Magnetic moments of Sm6Hf3W4Ni (P63/mmc)

The starting structure is that of Hf9W4Fe (P63/mmc), with the Hf on one of its sites replaced by Sm, and Fe replaced by Ni.

VASP relaxed the atoms and the lattice in PBE, with PBE PAW potentials (Ni_pv, Sm_3, Hf_pv, W_sv), a 520 eV cutoff, Gaussian smearing of 0.1 eV and 4×4×3 k-points along the computed cell's own vectors. The spins are collinear and spin–orbit coupling is left out, so no moment has an orbital part. An atom's moment is the part within a sphere round it, so the atoms' moments needn't add up to the cell's.

Computing times, on virtual CPUs of a shared server
Method | k-points | Work | Runs | Total CPU time
PBE (VASP) | 4×4×3 | 1 cell of 28 atoms, relaxed | 4 | 5.4 h
A total includes any relaxation, mostly from another method's geometry, and further runs for band edges, spin states, other properties or references, whose cells and meshes can differ.

The 4f electrons of Sm are frozen in the core, as in Sm³⁺, so no computed moment includes theirs. By Hund's rules the free ion has 0.71 μB, from spin and orbit together, and a crystal's field can lower that. The PBE formation energy is against the pure elements, each relaxed by the same method, and has no fitted corrections. In a test on known compounds, such values lay typically 0.05 eV per atom from measured enthalpies, and over 0.18 in one case of ten.

The crystal is hexagonal (P63/mmc). Its 28-atom cell in extended XYZ format, in Å:
28
Lattice="9.1005 0 0 -4.5503 7.8813 0 0 0 9.0059" pbc="T T T"
Ni 0 5.254 2.251
Ni 4.55 2.627 6.754
Sm -1.803 6.295 4.008
Sm 0 3.172 4.008
Sm 1.803 6.295 4.008
Sm 6.353 1.586 4.998
Sm 4.55 4.709 4.998
Sm 2.747 1.586 4.998
Sm 6.353 1.586 8.511
Sm 4.55 4.709 8.511
Sm 2.747 1.586 8.511
Sm -1.803 6.295 0.495
Sm 0 3.172 0.495
Sm 1.803 6.295 0.495
Hf 2.946 3.553 2.251
Hf 4.55 0.775 2.251
Hf 6.154 3.553 2.251
Hf 1.604 4.328 6.754
Hf 0 7.106 6.754
Hf -1.604 4.328 6.754
W 7.641 0.842 2.251
W 4.55 6.197 2.251
W 1.459 0.842 2.251
W -3.091 7.039 6.754
W 0 1.685 6.754
W 3.091 7.039 6.754
W 0 0 4.503
W 0 0 0

Spin moments in μB, without the 4f electrons of Sm, in the same order of atoms:
PBE: 0.00 0.00 0.00 0.00 0.00 0.00 0.00 0.00 0.00 0.00 0.00 0.00 0.00 0.00 0.00 0.00 0.00 0.00 0.00 0.00 0.00 0.00 0.00 0.00 0.00 0.00 0.00 0.00

Property | Method and value
Net spin moment of the 28-atom cell, without the 4f electrons of Sm | PBE gives 0.00 μB
Formation energy | PBE gives 0.206 eV/atom
Volume | PBE gives 23.07 Å³ per atom

In PBE the state given has no atom with a moment of 0.1 μB or more, and no gap or one of under 0.1 eV. Its spins started with sizes of 1.5 μB on Ni. The crystal was first relaxed from a start with parallel spins, and one other pattern of signs was then tried at that geometry. That ended with much the same moments as the first. An order that wasn't tried may lie lower. The relaxation kept the symmetry of the atoms and their starting spins. Any distortions of under 0.02 Å were then averaged out.

As the formation energy is positive, the crystal is unstable against its elements in this method.